Relaxed structures: NbWS3Se

One point defect at a time was put into a sheet of NbWS3Se: Se-on-S antisite (site 2 of 3); S-on-Se antisite. The perfect cell has 36 atoms. Its lattice was held, and the atoms relaxed.

A sheet of NbWS3Se, relaxed in r2SCAN:
36
Lattice="9.93 5.7379 0 -9.93 5.7379 0 0 0 16.3008" pbc="T T F"
Se -5.792 5.209 6.531
Se -2.482 5.209 6.531
Se 0.827 5.209 6.531
Se 4.137 5.209 6.531
Se 7.447 5.209 6.531
Se 0.827 10.947 6.531
S -0.828 2.289 6.662
S 2.482 2.289 6.662
S -4.137 8.027 6.662
S -0.828 8.027 6.662
S 2.482 8.027 6.662
S 5.792 8.027 6.662
Nb -2.482 3.213 8.219
Nb 0.828 3.213 8.219
Nb 4.137 3.213 8.219
W -7.447 6.189 8.206
W -4.137 6.189 8.206
W -0.828 6.189 8.206
W 2.482 6.189 8.206
W 5.792 6.189 8.206
W 9.102 6.189 8.206
Nb -2.482 8.951 8.219
Nb 0.828 8.951 8.219
Nb 4.137 8.951 8.219
S -5.792 5.216 9.686
S -2.482 5.216 9.686
S 0.828 5.216 9.686
S 4.137 5.216 9.686
S 7.447 5.216 9.686
S 0.828 10.954 9.686
S -0.827 2.282 9.775
S 2.482 2.282 9.775
S -4.137 8.02 9.775
S -0.827 8.02 9.775
S 2.482 8.02 9.775
S 5.792 8.02 9.775

A sheet of NbWS3Se, relaxed in PBEsol:
36
Lattice="9.8021 5.662 0 -9.8021 5.662 0 0 0 16.3008" pbc="T T F"
Se -5.718 5.138 6.519
Se -2.451 5.138 6.519
Se 0.817 5.138 6.519
Se 4.084 5.138 6.519
Se 7.352 5.138 6.519
Se 0.817 10.8 6.519
S -0.817 2.261 6.659
S 2.451 2.261 6.659
S -4.084 7.923 6.659
S -0.817 7.923 6.659
S 2.451 7.923 6.659
S 5.718 7.923 6.659
Nb -2.451 3.18 8.219
Nb 0.817 3.18 8.219
Nb 4.084 3.18 8.219
W -7.352 6.1 8.207
W -4.084 6.1 8.207
W -0.817 6.1 8.207
W 2.451 6.1 8.207
W 5.718 6.1 8.207
W 8.985 6.1 8.207
Nb -2.451 8.842 8.219
Nb 0.817 8.842 8.219
Nb 4.084 8.842 8.219
S -5.718 5.146 9.699
S -2.451 5.146 9.699
S 0.817 5.146 9.699
S 4.084 5.146 9.699
S 7.352 5.146 9.699
S 0.817 10.808 9.699
S -0.817 2.253 9.777
S 2.451 2.253 9.777
S -4.084 7.915 9.777
S -0.817 7.915 9.777
S 2.451 7.915 9.777
S 5.718 7.915 9.777

A neutral Se-on-S antisite (site 2 of 3) in a sheet of NbWS3Se, 36-atom cell, relaxed in r2SCAN:
36
Lattice="9.93 5.7379 0 -9.93 5.7379 0 0 0 16.3008" pbc="T T F"
Se -5.792 5.212 6.527
Se -2.488 5.211 6.519
Se 0.832 5.206 6.525
Se 4.133 5.206 6.525
Se 7.453 5.211 6.519
Se 0.827 10.95 6.527
S -0.827 2.29 6.65
S -4.138 8.028 6.65
S 2.482 8.027 6.64
S 2.482 2.29 6.726
S -0.826 8.027 6.655
S 5.791 8.027 6.655
Nb -2.476 3.215 8.206
Nb 0.794 3.222 8.229
Nb 4.171 3.222 8.229
W -7.447 6.157 8.218
W -4.135 6.197 8.2
W -0.83 6.184 8.194
W 2.482 6.204 8.195
W 5.795 6.184 8.194
W 9.1 6.197 8.2
Nb 0.839 8.948 8.207
Nb 4.126 8.948 8.207
Nb -2.489 8.953 8.206
S -5.776 5.201 9.683
S -2.485 5.215 9.676
S 0.826 5.229 9.68
S 4.139 5.229 9.68
S 7.45 5.215 9.676
S 0.811 10.939 9.683
S -0.847 2.28 9.78
S -4.118 8.018 9.78
S -0.827 8.02 9.757
S 2.482 8.021 9.772
S 5.792 8.02 9.757
Se 2.482 2.287 9.957

A neutral Se-on-S antisite (site 2 of 3) in a sheet of NbWS3Se, 36-atom cell, relaxed in PBEsol:
36
Lattice="9.8021 5.662 0 -9.8021 5.662 0 0 0 16.3008" pbc="T T F"
Se -5.719 5.14 6.515
Se -2.454 5.139 6.509
Se 0.818 5.134 6.513
Se 4.083 5.134 6.513
Se 7.355 5.139 6.509
Se 0.818 10.802 6.515
S -0.816 7.922 6.647
S 2.451 7.922 6.643
S 5.717 7.922 6.647
S -0.815 2.262 6.651
S 2.451 2.26 6.708
S -4.086 7.924 6.651
Nb -2.451 3.18 8.207
Nb 0.796 3.187 8.226
Nb 4.105 3.187 8.226
W -7.352 6.075 8.216
W -4.083 6.103 8.201
W -0.819 6.099 8.196
W 2.451 6.107 8.197
W 5.72 6.099 8.196
W 8.984 6.103 8.201
Nb -2.45 8.842 8.207
Nb 0.821 8.838 8.208
Nb 4.08 8.838 8.208
S -5.706 5.134 9.696
S -2.451 5.145 9.689
S 7.352 5.145 9.689
S 0.813 5.157 9.693
S 4.088 5.157 9.693
S 0.805 10.796 9.696
S -0.833 2.251 9.778
S -4.068 7.913 9.778
S -0.816 7.915 9.764
S 2.451 7.915 9.77
S 5.717 7.915 9.764
Se 2.451 2.258 9.964

A neutral S-on-Se antisite in a sheet of NbWS3Se, 36-atom cell, relaxed in r2SCAN:
36
Lattice="9.93 5.7379 0 -9.93 5.7379 0 0 0 16.3008" pbc="T T F"
Se -5.791 5.21 6.519
Se -2.46 5.21 6.525
Se 4.115 5.21 6.525
Se 7.446 5.21 6.519
Se 0.827 10.948 6.522
S -0.818 2.304 6.658
S 2.473 2.304 6.658
S 0.828 5.216 6.709
S -4.135 8.027 6.652
S -0.816 8.009 6.662
S 2.471 8.009 6.662
S 5.79 8.027 6.652
Nb -2.478 3.216 8.209
Nb 0.827 3.242 8.227
Nb 4.133 3.216 8.209
W -7.447 6.195 8.194
W -4.132 6.188 8.194
W -0.8 6.172 8.217
W 2.455 6.172 8.217
W 5.787 6.188 8.194
W 9.102 6.195 8.194
Nb -2.479 8.945 8.208
Nb 4.134 8.945 8.208
Nb 0.827 8.951 8.217
S -5.792 5.216 9.67
S -2.483 5.214 9.681
S 0.828 5.216 9.746
S 4.138 5.214 9.681
S 7.447 5.216 9.67
S 0.827 10.96 9.675
S -0.827 2.283 9.769
S 2.482 2.283 9.769
S -4.136 8.018 9.762
S -0.827 8.02 9.772
S 2.482 8.02 9.772
S 5.791 8.018 9.762

A neutral S-on-Se antisite in a sheet of NbWS3Se, 36-atom cell, relaxed in PBEsol:
36
Lattice="9.8021 5.662 0 -9.8021 5.662 0 0 0 16.3008" pbc="T T F"
Se -5.717 5.138 6.508
Se -2.429 5.139 6.514
Se 4.062 5.139 6.514
Se 7.35 5.138 6.508
Se 0.817 10.8 6.511
S -4.081 7.921 6.649
S 5.715 7.921 6.649
S -0.809 2.274 6.654
S 2.442 2.274 6.654
S 0.817 5.144 6.698
S -0.807 7.907 6.658
S 2.441 7.907 6.658
Nb -2.448 3.183 8.21
Nb 0.817 3.205 8.225
Nb 4.081 3.183 8.21
W -7.351 6.105 8.196
W -4.078 6.098 8.196
W -0.791 6.086 8.216
W 2.425 6.086 8.216
W 5.712 6.098 8.196
W 8.985 6.105 8.196
Nb -2.447 8.837 8.209
Nb 0.817 8.842 8.216
Nb 4.081 8.837 8.209
S -5.717 5.146 9.683
S -2.45 5.144 9.693
S 4.083 5.144 9.693
S 7.351 5.146 9.683
S 0.817 10.814 9.688
S -0.817 2.254 9.77
S 2.451 2.254 9.77
S 0.817 5.146 9.753
S -4.082 7.912 9.765
S -0.816 7.915 9.774
S 2.45 7.915 9.774
S 5.716 7.912 9.765
